Hg3PbS4 (P-43m)

Hg3PbS4 was derived from HgS (F-43m) by replacing 25% of the Hg by Pb in an ordered pattern.

r2SCAN: meta-GGA DFT (our DFT code), gave the structure
G0W0@r2SCAN: many-body GW (VASP), at the r2SCAN geometry
PBEsol: plane-wave DFT (our DFT code), relaxed for itself

Computing times, on virtual CPUs of a shared AMD EPYC server
Method | k-points | One run
r2SCAN (our DFT code) | 5×5×5 | 28 s on 1 CPU
PBEsol (our DFT code) | 5×5×5 | 21 s on 1 CPU
MS-B86bl (VASP) | 5×5×5 | not given
CAM-B3LYP (VASP) | 3×3×3 | not given
HSE06 (our DFT code) | 3×3×3 | 58 s on 1 CPU
G0W0@r2SCAN (VASP) | 2×2×2 | not given
evGW@r2SCAN (VASP) | 2×2×2 | not given
RPA@r2SCAN (VASP) | n/a | not given
One run is the wall time to compute the 8-atom cell from scratch, at fixed geometry with those k-points, plus any analysis of its bands, orbitals and charges, which differs between methods. Semilocal runs correct the energies, forces and stresses of CAM-B3LYP (VASP) and HSE06 (our DFT code) for a coarse k-mesh, and a single run's time leaves them out. The RPA's time for a cell covers about twenty starts of its program, on the primitive cell and several k-meshes, which count as one run.

The G0W0@r2SCAN gap is rough, as its basis and k-mesh aren't fully converged. Spin-orbit coupling is left out of the properties listed below, though the crystal holds Hg and Pb. The formation energy's elemental references include the S8 molecule.

The crystal is cubic (P-43m). Its primitive cell in POSCAR format:
Hg3PbS4
1.0
0 -6.0888 0
0 0 6.0888
-6.0888 0 0
S Pb Hg
4 1 3
Direct
0.2665 0.7335 0.2665
0.2665 0.2665 0.7335
0.7335 0.7335 0.7335
0.7335 0.2665 0.2665
0 0 0
0 0.5 0.5
0.5 0 0.5
0.5 0.5 0

Property | r2SCAN | G0W0@r2SCAN | PBEsol
Band gap (eV) | 0.76 | 1.26 | 0.59
Formation energy (eV/atom) | −0.260 | n/a | −0.204
Volume per atom (Å³) | 28.22 | n/a | 27.46
Mean static permittivity | n/a | n/a | 17.5

In r2SCAN the gap is indirect; the valence edge is mainly S p; the conduction edge is mainly S p and Hg s. evGW@r2SCAN tends to overestimate gaps. The self-consistent evGW@r2SCAN in the program VASP gives a band gap of 1.43 eV. CAM-B3LYP typically makes a semiconductor's gap 2.5 eV too wide. The hybrid CAM-B3LYP in the program VASP disagrees on the band gap, giving 3.52 eV. Local-orbital AM05 in the program SIESTA disagrees on the formation energy, giving −0.392 eV/atom.

At 0 K, PBEsol finds no imaginary vibration at the zone centre. Its r2SCAN energy of mixing from HgS and PbS in the F-43m structure is +22 meV/atom. The RPA's numerical error is about 5 meV per atom in a crystal with a clear gap and 15 in one without, or at times three times that, so it doesn't resolve smaller differences. In RPA@r2SCAN (VASP), at the r2SCAN geometry, this crystal's formation energy from the elements is −0.252 eV/atom, and its energy of mixing from HgS and PbS in the F-43m structure is 17.2 meV/atom.